Relaxed structures: RbC2N2Br

Biaxial strain was applied to RbC2N2Br in the (001) plane. Positive strain is tensile. The atoms and the rest of the lattice relaxed, so that the only stress is the imposed one.

RbC2N2Br (C2/m), relaxed in WC (Quantum ESPRESSO):
{"group": "C2/m", "cell": {"a": 8.042, "b": 4.656, "c": 9.704, "beta": 105.22}, "sites": [["Br", "2d", 0, 0.5, 0.5], ["C", "4i", 0.0764, 0.5, 0.7243], ["N", "4i", 0.1191, 0.5, 0.85], ["Rb", "2a", 0, 0, 0]]}

RbC2N2Br (C2/m), -0.75% biaxial strain in the (001) plane, relaxed in PBEsol (our DFT code):
{"group": "C2/m", "cell": {"a": 7.844, "b": 4.597, "c": 9.592, "beta": 101.97}, "sites": [["Br", "2d", 0, 0.5, 0.5], ["C", "4i", 0.0824, 0.5, 0.7224], ["N", "4i", 0.1268, 0.5, 0.8467], ["Rb", "2a", 0, 0, 0]]}

RbC2N2Br (C2/m), -1.5% biaxial strain in the (001) plane, relaxed in PBEsol (our DFT code):
{"group": "C2/m", "cell": {"a": 7.784, "b": 4.562, "c": 9.626, "beta": 101.79}, "sites": [["Br", "2d", 0, 0.5, 0.5], ["C", "4i", 0.0823, 0.5, 0.7214], ["N", "4i", 0.1265, 0.5, 0.8452], ["Rb", "2a", 0, 0, 0]]}

RbC2N2Br (C2/m), -2.25% biaxial strain in the (001) plane, relaxed in PBEsol (our DFT code):
{"group": "C2/m", "cell": {"a": 7.725, "b": 4.527, "c": 9.663, "beta": 101.68}, "sites": [["Br", "2d", 0, 0.5, 0.5], ["C", "4i", 0.0819, 0.5, 0.7205], ["N", "4i", 0.1259, 0.5, 0.8438], ["Rb", "2a", 0, 0, 0]]}

RbC2N2Br (C2/m), -2.25% biaxial strain in the (001) plane, other dimensions held, relaxed in PBEsol (our DFT code):
{"group": "C2/m", "cell": {"a": 7.725, "b": 4.527, "c": 9.527, "beta": 101.48}, "sites": [["Br", "2d", 0, 0.5, 0.5], ["C", "4i", 0.0839, 0.5, 0.7227], ["N", "4i", 0.1285, 0.5, 0.8475], ["Rb", "2a", 0, 0, 0]]}
